Relaxed structures: Mo2CrN3

The amount of Sb in Mo2CrN3 was varied, by putting it in place of one Mo atom in cells of 24 and 12 atoms. In each cell the atoms and the lattice relaxed.

Sb substituting for Mo in Mo2CrN3 (P-6m2), 12.5% Sb, relaxed in PBEsol (VASP):
{"group": "P3m1", "cell": {"a": 5.651, "c": 8.34}, "sites": [["Cr", "1a", 0, 0, 0.9935], ["Cr", "3d", 0.5026, 0.0052, 0.9969], ["Mo", "1a", 0, 0, 0.6749], ["Mo", "3d", 0.0064, 0.5032, 0.3268], ["Mo", "3d", 0.5003, 0.0006, 0.6784], ["N", "1b", "1/3", "2/3", 0.1648], ["N", "1b", "1/3", "2/3", 0.4981], ["N", "1b", "1/3", "2/3", 0.8453], ["N", "3d", 0.3335, 0.1668, 0.8427], ["N", "3d", 0.345, 0.1725, 0.5206], ["N", "3d", 0.3496, 0.1748, 0.1361], ["Sb", "1a", 0, 0, 0.3188]]}

Sb substituting for Mo in Mo2CrN3 (P-6m2), 25% Sb, relaxed in PBEsol (VASP):
12
Lattice="2.8385 -0.0001 -0.0002 -1.4193 2.4579 0.0003 -0.0012 0.0012 17.58" pbc="T T T"
N 1.523 0.757 0.673
Sb 1.526 0.758 2.888
N 1.522 0.756 5.143
Mo -1.316 2.395 6.365
N 1.523 0.757 7.747
Cr -1.316 2.396 9.021
N 1.522 0.757 10.265
Mo -1.316 2.396 11.666
N 1.522 0.757 13.103
Mo -1.316 2.395 14.5
N 1.522 0.757 15.877
Cr -1.317 2.397 17.171
